Relaxed structures: Cu3Ag3Al2

In Cu3Ag3Al2, a fraction x of the Cu atoms was replaced by Ni. Every composition used one cell of 16 atoms with 6 of these sites, and the atoms and the lattice relaxed.

Cu3Ag3Al2 (Pmm2), relaxed in r2SCAN:
{"group": "Pmm2", "cell": {"a": 4.377, "b": 5.496, "c": 4.804}, "sites": [["Ag", "1d", 0.5, 0.5, 0.1656], ["Ag", "2h", 0.5, 0.2451, 0.6633], ["Al", "1b", 0, 0.5, 0.824], ["Al", "1c", 0.5, 0, 0.1663], ["Cu", "1a", 0, 0, 0.8614], ["Cu", "2g", 0, 0.2351, 0.328]]}

Cu3Ag3Al2 (Pmm2), relaxed in PBEsol:
{"group": "Pmm2", "cell": {"a": 4.35, "b": 5.46, "c": 4.781}, "sites": [["Ag", "1d", 0.5, 0.5, 0.1657], ["Ag", "2h", 0.5, 0.2455, 0.6631], ["Al", "1b", 0, 0.5, 0.8261], ["Al", "1c", 0.5, 0, 0.1656], ["Cu", "1a", 0, 0, 0.8585], ["Cu", "2g", 0, 0.2353, 0.329]]}

Cu3Ag3Al2 (Pmm2), relaxed in HSE06:
{"group": "Pmm2", "cell": {"a": 4.416, "b": 5.5, "c": 4.883}, "sites": [["Ag", "1d", 0.5, 0.5, 0.1617], ["Ag", "2h", 0.5, 0.246, 0.6608], ["Al", "1b", 0, 0.5, 0.825], ["Al", "1c", 0.5, 0, 0.1642], ["Cu", "1a", 0, 0, 0.8651], ["Cu", "2g", 0, 0.2369, 0.3312]]}

Cu2NiAg3Al2 (Pm), relaxed in r2SCAN:
{"group": "Pm", "cell": {"a": 4.686, "b": 4.352, "c": 5.573, "beta": 90.58}, "sites": [["Ag", "1b", 0.3262, 0.5, 0.7568], ["Ag", "1b", 0.3298, 0.5, 0.2449], ["Ag", "1b", 0.8245, 0.5, 0.5064], ["Al", "1a", 0.1781, 0, 0.484], ["Al", "1b", 0.8215, 0.5, 0.0121], ["Cu", "1a", 0.1543, 0, 0.9967], ["Cu", "1a", 0.6752, 0, 0.766], ["Ni", "1a", 0.6904, 0, 0.2331]]}

Cu2NiAg3Al2 (Pm), relaxed in PBEsol:
{"group": "Pm", "cell": {"a": 4.671, "b": 4.328, "c": 5.53, "beta": 90.52}, "sites": [["Ag", "1b", 0.3275, 0.5, 0.7562], ["Ag", "1b", 0.3308, 0.5, 0.2452], ["Ag", "1b", 0.8253, 0.5, 0.5058], ["Al", "1a", 0.1758, 0, 0.4855], ["Al", "1b", 0.8232, 0.5, 0.011], ["Cu", "1a", 0.1557, 0, 0.9972], ["Cu", "1a", 0.6739, 0, 0.7653], ["Ni", "1a", 0.6879, 0, 0.2336]]}

Cu2NiAg3Al2 (Pm), relaxed in HSE06:
{"group": "Pm", "cell": {"a": 4.699, "b": 4.384, "c": 5.634, "beta": 90.91}, "sites": [["Ag", "1b", 0.3234, 0.5, 0.7574], ["Ag", "1b", 0.3272, 0.5, 0.2463], ["Ag", "1b", 0.8222, 0.5, 0.5082], ["Al", "1a", 0.1778, 0, 0.479], ["Al", "1b", 0.817, 0.5, 0.0168], ["Cu", "1a", 0.1594, 0, 0.9958], ["Cu", "1a", 0.6753, 0, 0.7647], ["Ni", "1a", 0.6976, 0, 0.2318]]}

CuNi2Ag3Al2 (Pmm2), relaxed in r2SCAN:
{"group": "Pmm2", "cell": {"a": 4.33, "b": 5.58, "c": 4.623}, "sites": [["Ag", "1d", 0.5, 0.5, 0.1823], ["Ag", "2h", 0.5, 0.2438, 0.6783], ["Al", "1b", 0, 0.5, 0.818], ["Al", "1c", 0.5, 0, 0.1876], ["Cu", "1a", 0, 0, 0.8355], ["Ni", "2g", 0, 0.2336, 0.31]]}

CuNi2Ag3Al2 (Pmm2), relaxed in PBEsol:
{"group": "Pmm2", "cell": {"a": 4.308, "b": 5.535, "c": 4.613}, "sites": [["Ag", "1d", 0.5, 0.5, 0.1807], ["Ag", "2h", 0.5, 0.2442, 0.6763], ["Al", "1b", 0, 0.5, 0.8211], ["Al", "1c", 0.5, 0, 0.185], ["Cu", "1a", 0, 0, 0.8351], ["Ni", "2g", 0, 0.2343, 0.3128]]}

CuNi2Ag3Al2 (Pmm2), relaxed in HSE06:
{"group": "Pmm2", "cell": {"a": 4.35, "b": 5.636, "c": 4.62}, "sites": [["Ag", "1d", 0.5, 0.5, 0.1862], ["Ag", "2h", 0.5, 0.2442, 0.6829], ["Al", "1b", 0, 0.5, 0.816], ["Al", "1c", 0.5, 0, 0.1943], ["Cu", "1a", 0, 0, 0.8285], ["Ni", "2g", 0, 0.2339, 0.3046]]}

CuNi5Ag6Al4 (Fmm2), relaxed in PBEsol:
{"group": "Fmm2", "cell": {"a": 8.595, "b": 10.928, "c": 9.305}, "sites": [["Ag", "8b", 0.25, 0.25, 0.4118], ["Ag", "16e", 0.2471, 0.1221, 0.1646], ["Al", "8c", 0, 0.2426, 0.5875], ["Al", "8d", 0.2443, 0, 0.412], ["Cu", "4a", 0, 0, 0.0767], ["Ni", "4a", 0, 0, 0.5798], ["Ni", "8c", 0, 0.1161, 0.8396], ["Ni", "8c", 0, 0.1182, 0.3417]]}

CuNi5Ag6Al4 (Fmm2), relaxed in HSE06:
{"group": "Fmm2", "cell": {"a": 8.667, "b": 11.036, "c": 9.389}, "sites": [["Ag", "8b", 0.25, 0.25, 0.412], ["Ag", "16e", 0.2457, 0.1222, 0.1642], ["Al", "8c", 0, 0.2382, 0.5889], ["Al", "8d", 0.2403, 0, 0.4103], ["Cu", "4a", 0, 0, 0.075], ["Ni", "4a", 0, 0, 0.578], ["Ni", "8c", 0, 0.1159, 0.8403], ["Ni", "8c", 0, 0.1192, 0.3436]]}

Ni3Ag3Al2 (Pmm2), relaxed in r2SCAN:
{"group": "Pmm2", "cell": {"a": 4.309, "b": 5.459, "c": 4.679}, "sites": [["Ag", "1d", 0.5, 0.5, 0.1756], ["Ag", "2h", 0.5, 0.2438, 0.6694], ["Al", "1b", 0, 0.5, 0.8249], ["Al", "1c", 0.5, 0, 0.1713], ["Ni", "1a", 0, 0, 0.85], ["Ni", "2g", 0, 0.2325, 0.3198]]}

Ni3Ag3Al2 (Pmm2), relaxed in PBEsol:
{"group": "Pmm2", "cell": {"a": 4.289, "b": 5.423, "c": 4.663}, "sites": [["Ag", "1d", 0.5, 0.5, 0.1752], ["Ag", "2h", 0.5, 0.2441, 0.6688], ["Al", "1b", 0, 0.5, 0.8265], ["Al", "1c", 0.5, 0, 0.1702], ["Ni", "1a", 0, 0, 0.8474], ["Ni", "2g", 0, 0.2333, 0.3216]]}

Ni3Ag3Al2 (Pmm2), relaxed in HSE06:
{"group": "Pmm2", "cell": {"a": 4.312, "b": 5.452, "c": 4.722}, "sites": [["Ag", "1d", 0.5, 0.5, 0.1728], ["Ag", "2h", 0.5, 0.2442, 0.6674], ["Al", "1b", 0, 0.5, 0.8253], ["Al", "1c", 0.5, 0, 0.1707], ["Ni", "1a", 0, 0, 0.856], ["Ni", "2g", 0, 0.2346, 0.3203]]}
